Relaxed structures: VW4Si10

Biaxial strain was applied to VW4Si10 in the (100) plane. Positive strain is tensile. The atoms and the rest of the lattice relaxed, so that the only stress is the imposed one.

VW4Si10 (I4/mmm), -1% biaxial strain in the (100) plane, relaxed in PBE (VASP):
{"group": "Immm", "cell": {"a": 3.18, "b": 3.234, "c": 38.904}, "sites": [["Si", "4i", 0, 0, 0.0648], ["Si", "4i", 0, 0, 0.1323], ["Si", "4i", 0, 0, 0.2669], ["Si", "4i", 0, 0, 0.3338], ["Si", "4i", 0, 0, 0.4684], ["V", "2a", 0, 0, 0], ["W", "4i", 0, 0, 0.1998], ["W", "4i", 0, 0, 0.4005]]}

VW4Si10 (I4/mmm), +1% biaxial strain in the (100) plane, relaxed in PBE (VASP):
{"group": "Immm", "cell": {"a": 3.191, "b": 3.244, "c": 39.69}, "sites": [["Si", "4i", 0, 0, 0.0651], ["Si", "4i", 0, 0, 0.1323], ["Si", "4i", 0, 0, 0.267], ["Si", "4i", 0, 0, 0.3336], ["Si", "4i", 0, 0, 0.4684], ["V", "2a", 0, 0, 0], ["W", "4i", 0, 0, 0.1999], ["W", "4i", 0, 0, 0.4003]]}

VW4Si10 (I4/mmm), +2% biaxial strain in the (100) plane, relaxed in PBE (VASP):
{"group": "Immm", "cell": {"a": 3.172, "b": 3.276, "c": 40.083}, "sites": [["Si", "4i", 0, 0, 0.0653], ["Si", "4i", 0, 0, 0.1323], ["Si", "4i", 0, 0, 0.2671], ["Si", "4i", 0, 0, 0.3335], ["Si", "4i", 0, 0, 0.4684], ["V", "2a", 0, 0, 0], ["W", "4i", 0, 0, 0.1999], ["W", "4i", 0, 0, 0.4002]]}

VW4Si10 (I4/mmm), +2% biaxial strain in the (100) plane, other dimensions held, relaxed in PBE (VASP):
{"group": "Immm", "cell": {"a": 3.212, "b": 3.276, "c": 40.083}, "sites": [["Si", "4i", 0, 0, 0.0654], ["Si", "4i", 0, 0, 0.1323], ["Si", "4i", 0, 0, 0.2671], ["Si", "4i", 0, 0, 0.3335], ["Si", "4i", 0, 0, 0.4684], ["V", "2a", 0, 0, 0], ["W", "4i", 0, 0, 0.1999], ["W", "4i", 0, 0, 0.4002]]}
